Crystal record: Sr2CaCu3O6 (C2/m)

This crystal was modelled from SrCuO2 (C2/m; itself a constructed crystal) by replacing 33.3% of the Sr by Ca in an ordered pattern.

Method
Our DFT code relaxed the cell in r2SCAN, with our DFT code's soft PAW datasets, plane waves to 500 eV, Gaussian smearing of 0.1 eV. A copy was also relaxed with the hybrid HSE06 (our DFT code).

Computing times, on virtual CPUs of a shared AMD EPYC server
Method | k-points | One run
r2SCAN (our DFT code) | 7×7×5 | 1.8 min on 1 CPU
r2SCAN (our DFT code, second run) | 7×7×5 | 58 s on 1 CPU
HSE06 (our DFT code) | 7×7×5 | 65 s on 6 CPUs
HSE12s+SOC (our DFT code) | 7×7×5 | 3.8 min on 16 CPUs
One run is the wall time to compute the 12-atom cell from scratch, at fixed geometry with those k-points, plus any analysis of its bands, orbitals and charges, which differs between methods.

HSE06 tends to make a metal's bands too wide and its moments too large, so a GGA is often nearer to measurement. The density of states is a broadened average over interpolated bands, and can be 20% or more from the value at the Fermi level itself.

Properties
Property | r2SCAN | HSE06
Formation energy (eV/atom) | −1.940 | −1.681
Volume per atom (Å³) | 12.66 | 12.72
Bulk modulus (GPa) | 127 | n/a
Density of states within 0.4 eV of E_F (states/eV per atom) | 0.18 | 0.15

It has no band gap in r2SCAN, and the states at the Fermi level are mainly Cu d and O p. It has none in HSE06 or HSE12s+SOC either. GAM in the program VASP disagrees on the volume per atom, giving 13.64 Å³. PBEsol+DMFT in the program w2dynamics has no result, as it moved more charge than its fixed density allows.

Experiment
The measured lattice constant c is 3.33 Å (Fàbrega et al., 1998; one of 2 reports; on samples of about this composition whose sites are disordered), while r2SCAN gives 3.359 Å for the parent's cell size. The measured lattice constant a is 3.906 Å (Azuma et al., 1993; on samples of about this composition whose sites are disordered), while r2SCAN gives 5.490 Å for the parent's cell size.

Stability
At 0 K, PBEsol in our DFT code finds no imaginary vibration at the zone centre. Its r2SCAN energy of mixing from SrCuO2 and CaCuO2 in the P4/mmm structure is +9 meV/atom.

Structure
{"space_group": "C2/m (No. 12)", "abc_angstrom": [8.706, 5.493, 6.416], "angles": [90, 97.93, 90], "sites": [["O", "4e", 0.25, 0.25, 0], ["O", "8j", 0.0775, 0.2539, 0.323], ["Cu", "4i", 0.1634, 0, 0.1622], ["Cu", "2d", 0, 0.5, 0.5], ["Ca", "2b", 0, 0.5, 0], ["Sr", "4i", 0.1685, 0, 0.6674]]}